Relaxed structures: Sc6Sn2N

Films of Sc6Sn2N with (111) faces were cut to different thicknesses. Each has the bulk's composition, and bare surfaces. Indices refer to the conventional cell of the ordered crystal (Fm-3m). The in-plane lattice was held at the bulk's, and all atoms relaxed.

Sc6Sn2N (Fm-3m), relaxed in r2SCAN+D3(BJ)-ATM:
{"group": "Fm-3m", "cell": {"a": 8.934}, "sites": [["N", "4a", 0, 0, 0], ["Sc", "24e", 0, 0, 0.2452], ["Sn", "8c", 0.25, 0.25, 0.25]]}

The (111) surface of Sc6Sn2N (Fm-3m), 5.1 Å film, relaxed in r2SCAN:
9
Lattice="6.3453 0 0 -3.1726 5.4952 0 0 0 15.564" pbc="T T F"
Sc 3.173 0.078 6.442
Sc 1.654 2.709 6.442
Sc 4.692 2.709 6.442
Sn 0 0 6.575
N 3.173 1.832 7.782
Sn 0 3.663 8.989
Sc 1.654 0.955 9.122
Sc 4.692 0.955 9.122
Sc 3.173 3.586 9.122

The (111) surface of Sc6Sn2N (Fm-3m), 5.1 Å film, relaxed in PBEsol:
9
Lattice="6.2802 0 0 -3.1401 5.4388 0 0 0 15.564" pbc="T T F"
Sc 3.14 0.077 6.466
Sc 1.637 2.681 6.466
Sc 4.644 2.681 6.466
Sn 0 0 6.587
N 3.14 1.813 7.782
Sn 0 3.626 8.977
Sc 1.637 0.945 9.098
Sc 4.644 0.945 9.098
Sc 3.14 3.549 9.098

The (111) surface of Sc6Sn2N (Fm-3m), 5.1 Å film, relaxed in r2SCAN+D3(BJ)-ATM:
9
Lattice="6.3173 0 0 -3.1586 5.4709 0 0 0 15.564" pbc="T T F"
Sc 3.159 0.074 6.442
Sc 1.644 2.698 6.442
Sc 4.674 2.698 6.442
Sn 0 0 6.572
N 3.159 1.824 7.782
Sn 0 3.647 8.992
Sc 1.644 0.949 9.122
Sc 4.674 0.949 9.122
Sc 3.159 3.573 9.122

The (111) surface of Sc6Sn2N (Fm-3m), 10.3 Å film, relaxed in r2SCAN:
18
Lattice="6.3453 0 0 -3.1726 5.4952 0 0 0 20.692" pbc="T T F"
Sn 0 0 6.435
Sc 3.173 0.069 6.451
Sc 1.646 2.713 6.451
Sc 4.699 2.713 6.451
N 3.173 1.832 7.765
Sc 1.618 0.934 9.033
Sc 4.728 0.934 9.033
Sc 3.173 3.627 9.033
Sn 0 3.663 8.978
Sn 3.173 1.832 11.714
Sc 0 1.868 11.659
Sc -1.555 4.561 11.659
Sc 1.555 4.561 11.659
N 0 3.663 12.927
Sc -1.527 2.782 14.241
Sc 1.527 2.782 14.241
Sc 0 5.426 14.241
Sn 0 0 14.256

The (111) surface of Sc6Sn2N (Fm-3m), 10.3 Å film, relaxed in PBEsol:
18
Lattice="6.2802 0 0 -3.1401 5.4388 0 0 0 20.692" pbc="T T F"
Sn 0 0 6.461
Sc 3.14 0.066 6.511
Sc 1.627 2.686 6.511
Sc 4.653 2.686 6.511
N 3.14 1.813 7.793
Sn 0 3.626 8.999
Sc 1.601 0.924 9.052
Sc 4.679 0.924 9.052
Sc 3.14 3.59 9.052
Sc 0 1.849 11.64
Sc -1.539 4.514 11.64
Sc 1.539 4.514 11.64
Sn 3.14 1.813 11.693
N 0 3.626 12.899
Sn 0 0 14.231
Sc -1.513 2.752 14.181
Sc 1.513 2.752 14.181
Sc 0 5.373 14.181

The (111) surface of Sc6Sn2N (Fm-3m), 10.3 Å film, relaxed in r2SCAN+D3(BJ)-ATM:
18
Lattice="6.3173 0 0 -3.1586 5.4709 0 0 0 20.692" pbc="T T F"
Sn 0 0 6.443
Sc 3.159 0.065 6.461
Sc 1.636 2.703 6.461
Sc 4.682 2.703 6.461
N 3.159 1.824 7.772
Sc 1.608 0.929 9.04
Sc 4.709 0.929 9.04
Sn 0 3.647 8.985
Sc 3.159 3.614 9.04
Sn 3.159 1.824 11.707
Sc 0 1.857 11.652
Sc -1.55 4.542 11.652
Sc 1.55 4.542 11.652
N 0 3.647 12.92
Sn 0 0 14.249
Sc -1.523 2.768 14.231
Sc 1.523 2.768 14.231
Sc 0 5.406 14.231

The (111) surface of Sc6Sn2N (Fm-3m), 15.4 Å film, relaxed in r2SCAN:
27
Lattice="6.3453 0 0 -3.1726 5.4952 0 0 0 25.8199" pbc="T T F"
Sn 0 0 6.406
Sc 3.173 0.07 6.422
Sc 1.647 2.713 6.422
Sc 4.698 2.713 6.422
N 3.173 1.832 7.732
Sc 1.616 0.933 9.006
Sc 4.729 0.933 9.006
Sc 3.173 3.629 9.006
Sn 0 3.663 8.959
Sn 3.173 1.832 11.618
Sc 0 1.873 11.644
Sc -1.551 4.559 11.644
Sc 1.551 4.559 11.644
N 0 3.663 12.91
Sn 0 0 14.202
Sc -1.551 2.768 14.176
Sc 1.551 2.768 14.176
Sc 0 5.454 14.176
Sc 1.556 0.898 16.814
Sc 4.789 0.898 16.814
Sc 3.173 3.698 16.814
Sn 0 3.663 16.861
N 0 0 18.088
Sc 0 1.762 19.398
Sn 3.173 1.832 19.414
Sc -1.647 4.614 19.398
Sc 1.647 4.614 19.398

The (111) surface of Sc6Sn2N (Fm-3m), 15.4 Å film, relaxed in PBEsol:
27
Lattice="6.2802 0 0 -3.1401 5.4388 0 0 0 25.8199" pbc="T T F"
Sn 0 0 6.457
Sc 3.14 0.066 6.509
Sc 1.627 2.686 6.509
Sc 4.653 2.686 6.509
N 3.14 1.813 7.786
Sn 0 3.626 9.002
Sc 1.6 0.924 9.051
Sc 4.68 0.924 9.051
Sc 3.14 3.591 9.051
Sn 3.14 1.813 11.63
Sc 0 1.852 11.654
Sc -1.536 4.513 11.654
Sc 1.536 4.513 11.654
N 0 3.626 12.91
Sn 0 0 14.19
Sc -1.536 2.739 14.165
Sc 1.536 2.739 14.165
Sc 0 5.4 14.165
Sc 1.54 0.889 16.768
Sc 4.74 0.889 16.768
Sn 0 3.626 16.818
Sc 3.14 3.66 16.768
N 0 0 18.034
Sc 0 1.747 19.311
Sc -1.627 4.565 19.311
Sc 1.627 4.565 19.311
Sn 3.14 1.813 19.363

The (111) surface of Sc6Sn2N (Fm-3m), 15.4 Å film, relaxed in r2SCAN+D3(BJ)-ATM:
27
Lattice="6.3173 0 0 -3.1586 5.4709 0 0 0 25.8199" pbc="T T F"
Sn 0 0 6.425
Sc 3.159 0.066 6.442
Sc 1.637 2.702 6.442
Sc 4.681 2.702 6.442
N 3.159 1.824 7.75
Sc 1.607 0.928 9.024
Sc 4.71 0.928 9.024
Sn 0 3.647 8.977
Sc 3.159 3.615 9.024
Sn 3.159 1.824 11.623
Sc 0 1.862 11.647
Sc -1.546 4.54 11.647
Sc 1.546 4.54 11.647
N 0 3.647 12.91
Sn 0 0 14.197
Sc -1.546 2.755 14.173
Sc 1.546 2.755 14.173
Sc 0 5.433 14.173
Sc 1.551 0.896 16.796
Sc 4.766 0.896 16.796
Sn 0 3.647 16.843
Sc 3.159 3.679 16.796
N 0 0 18.07
Sc 0 1.758 19.378
Sn 3.159 1.824 19.395
Sc -1.637 4.592 19.378
Sc 1.637 4.592 19.378

The (111) surface of Sc6Sn2N (Fm-3m), 20.5 Å film, relaxed in r2SCAN:
36
Lattice="6.3453 0 0 -3.1726 5.4952 0 0 0 30.9479" pbc="T T F"
Sn 0 0 6.379
Sc 3.173 0.07 6.395
Sc 1.647 2.713 6.395
Sc 4.698 2.713 6.395
N 3.173 1.832 7.705
Sn 0 3.663 8.932
Sc 1.616 0.933 8.98
Sc 4.729 0.933 8.98
Sc 3.173 3.629 8.98
Sn 3.173 1.832 11.594
Sc 0 1.872 11.617
Sc -1.552 4.559 11.617
Sc 1.552 4.559 11.617
N 0 3.663 12.876
Sn 0 0 14.181
Sc -1.552 2.767 14.151
Sc 1.552 2.767 14.151
Sc 0 5.456 14.151
Sc 1.552 0.896 16.797
Sc 4.793 0.896 16.797
Sn 0 3.663 16.767
Sc 3.173 3.703 16.797
N 0 0 18.072
Sc 0 1.792 19.331
Sc -1.621 4.599 19.331
Sc 1.621 4.599 19.331
Sn 3.173 1.832 19.354
Sn 0 0 22.016
Sc 3.173 0.034 21.968
Sc 1.616 2.73 21.968
Sc 4.729 2.73 21.968
N 3.173 1.832 23.243
Sc 1.647 0.951 24.553
Sc 4.698 0.951 24.553
Sc 3.173 3.594 24.553
Sn 0 3.663 24.569

The (111) surface of Sc6Sn2N (Fm-3m), 20.5 Å film, relaxed in PBEsol:
36
Lattice="6.2802 0 0 -3.1401 5.4388 0 0 0 30.9479" pbc="T T F"
Sn 0 0 6.456
Sc 3.14 0.066 6.509
Sc 1.627 2.686 6.509
Sc 4.653 2.686 6.509
N 3.14 1.813 7.786
Sn 0 3.626 9.002
Sc 1.6 0.924 9.051
Sc 4.68 0.924 9.051
Sc 3.14 3.592 9.051
Sn 3.14 1.813 11.632
Sc 0 1.851 11.653
Sc -1.537 4.513 11.653
Sc 1.537 4.513 11.653
N 0 3.626 12.902
Sn 0 0 14.194
Sc -1.538 2.738 14.165
Sc 1.538 2.738 14.165
Sc 0 5.401 14.165
Sc 1.538 0.888 16.783
Sc 4.742 0.888 16.783
Sn 0 3.626 16.754
Sc 3.14 3.663 16.783
N 0 0 18.046
Sc 0 1.775 19.295
Sn 3.14 1.813 19.316
Sc -1.603 4.551 19.295
Sc 1.603 4.551 19.295
Sn 0 0 21.946
Sc 3.14 0.034 21.897
Sc 1.6 2.702 21.897
Sc 4.68 2.702 21.897
N 3.14 1.813 23.162
Sc 1.627 0.939 24.439
Sc 4.653 0.939 24.439
Sc 3.14 3.56 24.439
Sn 0 3.626 24.492

The (111) surface of Sc6Sn2N (Fm-3m), 20.5 Å film, relaxed in r2SCAN+D3(BJ)-ATM:
36
Lattice="6.3173 0 0 -3.1586 5.4709 0 0 0 30.9479" pbc="T T F"
Sn 0 0 6.409
Sc 3.159 0.066 6.427
Sc 1.636 2.702 6.427
Sc 4.681 2.702 6.427
N 3.159 1.824 7.734
Sc 1.607 0.928 9.009
Sc 4.71 0.928 9.009
Sn 0 3.647 8.961
Sc 3.159 3.615 9.009
Sn 3.159 1.824 11.61
Sc 0 1.861 11.631
Sc -1.547 4.541 11.631
Sc 1.547 4.541 11.631
N 0 3.647 12.887
Sn 0 0 14.186
Sc -1.548 2.754 14.159
Sc 1.548 2.754 14.159
Sc 0 5.434 14.159
Sc 1.548 0.894 16.789
Sc 4.769 0.894 16.789
Sn 0 3.647 16.762
Sc 3.159 3.684 16.789
N 0 0 18.061
Sc 0 1.787 19.317
Sn 3.159 1.824 19.338
Sc -1.611 4.578 19.317
Sc 1.611 4.578 19.317
Sc 3.159 0.032 21.939
Sc 1.607 2.719 21.939
Sc 4.71 2.719 21.939
Sn 0 0 21.987
N 3.159 1.824 23.214
Sc 1.636 0.945 24.521
Sc 4.681 0.945 24.521
Sn 0 3.647 24.539
Sc 3.159 3.581 24.521
